Relaxed structures: MgHgS2

In MgHgS2, every Mg atom was replaced by Be or Sn. Each began in the structure of MgHgS2, and the atoms and the lattice relaxed within its symmetry.

MgHgS2 (Cm), relaxed in r2SCAN (our DFT code):
{"group": "Cm", "cell": {"a": 7.13, "b": 3.799, "c": 7.159, "beta": 113.81}, "sites": [["Hg", "2a", 0.0188, 0, 0.4998], ["Mg", "2a", 0.4954, 0.5, 0.9981], ["S", "2a", 0.2488, 0.5, 0.1663], ["S", "2a", 0.3694, 0, 0.7348]]}

MgHgS2 (Cm), relaxed in PBE0 (our DFT code):
{"group": "Cm", "cell": {"a": 7.15, "b": 3.794, "c": 7.163, "beta": 114.09}, "sites": [["Hg", "2a", 0.0135, 0, 0.5039], ["Mg", "2a", 0.4988, 0.5, 0.9988], ["S", "2a", 0.2523, 0.5, 0.1644], ["S", "2a", 0.3677, 0, 0.7319]]}

MgHgS2 (Cm), relaxed in HSE06 (VASP):
{"group": "Cm", "cell": {"a": 7.169, "b": 3.786, "c": 7.17, "beta": 114.2}, "sites": [["Hg", "2a", 0.0108, 0, 0.506], ["Mg", "2a", 0.0003, 0, 0.9996], ["S", "2a", 0.2532, 0.5, 0.1624], ["S", "2a", 0.3679, 0, 0.731]]}

BeHgS2 (R3m), relaxed in r2SCAN (our DFT code):
{"group": "R3m", "cell": {"a": 3.75, "c": 19.344}, "sites": [["Be", "3a", 0, 0, 0.2785], ["Hg", "3a", 0, 0, 0.7718], ["S", "3a", 0, 0, 0.173], ["S", "3a", 0, 0, 0.6444]]}

BeHgS2 (R3m), relaxed in PBE0 (our DFT code):
{"group": "R3m", "cell": {"a": 3.758, "c": 19.215}, "sites": [["Be", "3a", 0, 0, 0.2785], ["Hg", "3a", 0, 0, 0.7726], ["S", "3a", 0, 0, 0.1723], ["S", "3a", 0, 0, 0.6443]]}

SnHgS2 (R3m), relaxed in r2SCAN (our DFT code):
{"group": "R3m", "cell": {"a": 4.06, "c": 22.34}, "sites": [["Hg", "3a", 0, 0, 0.0725], ["S", "3a", 0, 0, 0.1878], ["S", "3a", 0, 0, 0.6912], ["Sn", "3a", 0, 0, 0.9162]]}

SnHgS2 (R3m), relaxed in PBEsol (VASP):
{"group": "R3m", "cell": {"a": 4.007, "c": 21.961}, "sites": [["Hg", "3a", 0, 0, 0.0737], ["S", "3a", 0, 0, 0.1879], ["S", "3a", 0, 0, 0.6871], ["Sn", "3a", 0, 0, 0.919]]}

SnHgS2 (R3m), relaxed in PBE0 (our DFT code):
{"group": "R3m", "cell": {"a": 4.071, "c": 22.295}, "sites": [["Hg", "3a", 0, 0, 0.0717], ["S", "3a", 0, 0, 0.1878], ["S", "3a", 0, 0, 0.6927], ["Sn", "3a", 0, 0, 0.9155]]}

SnHgS2 (R3m), relaxed in HSE06 (VASP):
{"group": "R3m", "cell": {"a": 4.075, "c": 22.264}, "sites": [["Hg", "3a", 0, 0, 0.6787], ["S", "3a", 0, 0, 0.0586], ["S", "3a", 0, 0, 0.5626], ["Sn", "3a", 0, 0, 0.8346]]}
